Relaxed structures: HfZrV2W2

In HfZrV2W2, every V atom was replaced by Nb or Ta. Each began in the structure of HfZrV2W2, and the atoms and the lattice relaxed within its symmetry.

HfZrNb2W2 (Pmma), held on the lattice of HfZrV2W2, relaxed in LDA (Quantum ESPRESSO):
{"group": "Pmma", "cell": {"a": 5.189, "b": 5.21, "c": 7.307}, "sites": [["Hf", "2f", 0.25, 0.5, 0.3765], ["Nb", "2b", 0, 0.5, 0], ["Nb", "2c", 0, 0, 0.5], ["W", "4k", 0.25, 0.251, 0.7484], ["Zr", "2e", 0.25, 0, 0.1242]]}
